GaAl5P3As3 (P3m1)

The starting structure is that of AlAs (F-43m), with 1/6 of the Al replaced by Ga and 1/2 of the As replaced by P in one ordered arrangement.

Structure relaxed by r2SCAN in the program VASP. Relaxed separately: PBEsol (VASP), the machine-learned potential PET-OMAD-S and WC (GPAW).

Computing times, on virtual CPUs of a shared Intel Xeon server
Method | k-points | One run
r2SCAN (VASP) | 8×8×2 | not given
PBEsol (VASP) | 8×8×2 | not given
WC (GPAW) | 8×8×2 | 61 s on 2 CPUs
MS2 (GPAW) | 8×8×2 | 2.2 min on 2 CPUs
PET-OMAD-S | n/a | under 1 s on 1 CPU
One run is the wall time to compute the 12-atom cell from scratch, at fixed geometry with those k-points, plus any analysis of its bands, orbitals and charges, which differs between methods.

The formation energy's elemental references include orthorhombic P. The hardness isn't simulated, but is estimated as 0.151 times the shear modulus, by Teter's empirical rule. In tests on known covalent crystals, that was typically within 20% of the measured hardness, and at times 50% off. It leaves out the hardening of real samples by alloying, dopants and other defects.

The crystal is trigonal (P3m1). Its primitive cell in extended XYZ format, in Å:
12
Lattice="1.9695 -3.4113 0 -3.9391 0 0 0 0 -19.3036" pbc="T T T"
Al 0 0 -0.018
Al -1.97 -1.137 -16.01
Al 0 -2.274 -12.879
Al -1.97 -1.137 -6.45
Al 0 -2.274 -3.143
P 0 -2.274 -15.254
P 0 0 -12.127
P 0 0 -2.389
Ga 0 0 -9.76
As -1.97 -1.137 -18.465
As -1.97 -1.137 -8.901
As 0 -2.274 -5.599

Ga has 3 As at 2.43 and 1 P at 2.37 Å.

At 0 K, PET-OMAD-S finds no imaginary vibration in a supercell of 48 atoms.

Formation energy (eV/atom): r2SCAN gives −0.650, PBEsol gives −0.474, PET-OMAD-S gives −0.470, WC gives −0.495
Bulk modulus (GPa): PBEsol gives 79, PET-OMAD-S gives 75
Vickers hardness estimate (GPa): PBEsol gives 6.5, PET-OMAD-S gives 5.9
Shear modulus (GPa): PBEsol gives 43, PET-OMAD-S gives 39